Relaxed structures: Ta3Al5

Shear strain was applied to Ta3Al5 between [010] and [001]. The strain is the decrease of the right angle between them, in hundredths of a radian. Only the atoms relaxed in the strained cells.

Ta3Al5 (Pmmm), +1.5% shear strain between [010] and [001], relaxed in r2SCAN (VASP):
{"group": "P2/m", "cell": {"a": 4.05, "b": 3.856, "c": 8.248, "beta": 90.86}, "sites": [["Al", "1a", 0, 0, 0], ["Al", "1c", 0, 0, 0.5], ["Al", "1h", 0.5, 0.5, 0.5], ["Al", "2n", 0.0005, 0.5, 0.2419], ["Ta", "1e", 0.5, 0.5, 0], ["Ta", "2m", 0.5, 0, 0.2674]]}

Ta3Al5 (Pmmm), +1.5% shear strain between [010] and [001], relaxed in PBEsol (VASP):
{"group": "P2/m", "cell": {"a": 4.053, "b": 3.835, "c": 8.239, "beta": 90.86}, "sites": [["Al", "1a", 0, 0, 0], ["Al", "1c", 0, 0, 0.5], ["Al", "1h", 0.5, 0.5, 0.5], ["Al", "2n", 0.0005, 0.5, 0.2413], ["Ta", "1e", 0.5, 0.5, 0], ["Ta", "2m", 0.5, 0, 0.2667]]}

Ta3Al5 (Pmmm), +3% shear strain between [010] and [001], relaxed in r2SCAN (VASP):
{"group": "P2/m", "cell": {"a": 4.051, "b": 3.856, "c": 8.248, "beta": 91.72}, "sites": [["Al", "1a", 0, 0, 0], ["Al", "1c", 0, 0, 0.5], ["Al", "1h", 0.5, 0.5, 0.5], ["Al", "2n", 0.0011, 0.5, 0.242], ["Ta", "1e", 0.5, 0.5, 0], ["Ta", "2m", 0.5, 0, 0.2674]]}

Ta3Al5 (Pmmm), +3% shear strain between [010] and [001], relaxed in PBEsol (VASP):
{"group": "P2/m", "cell": {"a": 4.053, "b": 3.835, "c": 8.24, "beta": 91.72}, "sites": [["Al", "1a", 0, 0, 0], ["Al", "1c", 0, 0, 0.5], ["Al", "1h", 0.5, 0.5, 0.5], ["Al", "2n", 0.0011, 0.5, 0.2413], ["Ta", "1e", 0.5, 0.5, 0], ["Ta", "2m", 0.5, 0, 0.7334]]}

Ta3Al5 (Pmmm), +4.5% shear strain between [010] and [001], relaxed in r2SCAN (VASP):
{"group": "P2/m", "cell": {"a": 4.051, "b": 3.856, "c": 8.249, "beta": 92.58}, "sites": [["Al", "1a", 0, 0, 0], ["Al", "1c", 0, 0, 0.5], ["Al", "1h", 0.5, 0.5, 0.5], ["Al", "2n", 0.0016, 0.5, 0.2421], ["Ta", "1e", 0.5, 0.5, 0], ["Ta", "2m", 0.5, 0, 0.7327]]}

Ta3Al5 (Pmmm), +4.5% shear strain between [010] and [001], relaxed in PBEsol (VASP):
{"group": "P2/m", "cell": {"a": 4.054, "b": 3.835, "c": 8.241, "beta": 92.58}, "sites": [["Al", "1a", 0, 0, 0], ["Al", "1c", 0, 0, 0.5], ["Al", "1h", 0.5, 0.5, 0.5], ["Al", "2n", 0.0016, 0.5, 0.2415], ["Ta", "1e", 0.5, 0.5, 0], ["Ta", "2m", 0.4999, 0, 0.7335]]}
